Crystal record: VRuO4 (Pmn21)

VRuO4 was built from TiRuO4 (Pmn21; itself made from RuO2 by substitution) by replacing Ti by V.

Method
Structure relaxed by PBEsol in the program VASP. Relaxed separately: the machine-learned potential PET-OMat-S.

Computing times, on virtual CPUs of a shared server
Method | k-points | One run
PBEsol (VASP) | 11×4×7 | 3.4 min on 8 CPUs
PET-OMat-S | n/a | under 1 s on 1 CPU
One run is the wall time to compute the 12-atom cell from scratch, at fixed geometry with those k-points, plus any analysis of its bands, orbitals and charges, which differs between methods.

PBEsol often misses the gap of magnetic compounds like this one. The density of states is a broadened average over interpolated bands, and can be 20% or more from the value at the Fermi level itself. The spins were started parallel, and another order may lie lower. A review of the runs doubts the density of states, as the average over energy may be centred away from the program's own Fermi level.

Properties
Property | PBEsol | PET-OMat-S
Formation energy (eV/atom) | −1.800 | n/a
Spin moment per atom (μB) | 0.05 | n/a
Volume per atom (Å³) | 9.96 | 10.52
Bulk modulus (GPa) | n/a | 230
Density of states within 0.4 eV of E_F (states/eV per atom) | 0.58 | n/a

It has no band gap in PBEsol, and the states at the Fermi level are mainly Ru d and V d.

Stability
At 0 K, PET-OMat-S finds no imaginary vibration in a supercell of 48 atoms.

Structure
Orthorhombic, Pmn21 (No. 31), with a = 2.784 Å, b = 9.244 Å, c = 4.643 Å
O 2a (0, 0.237, 0.286), 2a (0, 0.520, 0.681), 2a (0, 0.720, 0.300), 2a (0, 0.022, 0.718)
V 2a (0, 0.374, 0.008)
Ru 2a (0, 0.874, 0.007)